Crystal record: PbTi2NbO6 (R32)

PbTi2NbO6 was modelled from SrTi2HfO6 (R32; itself made from LaAlO3 by substitution) by replacing Sr by Pb, then replacing Hf by Nb.

Method
PBE: plane-wave DFT (VASP), gave the structure
SevenNet-0: machine-learned potential, relaxed for itself

Computing times, on virtual CPUs of a shared server
Method | k-points | One run
PBE (VASP) | 7×7×7 | 3.2 min on 4 CPUs
SevenNet-0 | n/a | under 1 s on 1 CPU
One run is the wall time to compute the 10-atom cell from scratch, at fixed geometry with those k-points, plus any analysis of its bands, orbitals and charges, which differs between methods.

A machine-learned potential finds that this structure, once disturbed, distorts and gains at least 100 meV per atom. The density of states is a broadened average over interpolated bands, and can be 20% or more from the value at the Fermi level itself. PBE often misses the gap of magnetic compounds like this one. The spins were started parallel, and another order may lie lower.

Structure
{"space_group": "R32 (No. 155, hexagonal axes)", "abc_angstrom": [5.715, 5.715, 12.721], "angles": [90, 90, 120], "sites": [["O", "9d", 0, 0.4235, 0], ["O", "9e", 0, 0.6514, 0.5], ["Ti", "6c", 0, 0, 0.2616], ["Pb", "3a", 0, 0, 0], ["Nb", "3b", 0, 0, 0.5]]}

Stability
At 0 K, SevenNet-0 finds it unstable, with imaginary vibration at the zone centre (down to 237i cm⁻¹).

Properties
Property | Method and value
Formation energy (eV/atom) | PBE gives −2.196, SevenNet-0 gives −2.254
Spin moment per atom (μB) | PBE gives 0.09
Volume per atom (Å³) | PBE gives 11.99, SevenNet-0 gives 11.79
Density of states at E_F (states/eV per atom) | PBE gives 0.52

It has no band gap in PBE, and the states at the Fermi level are mainly Ti d and Nb d.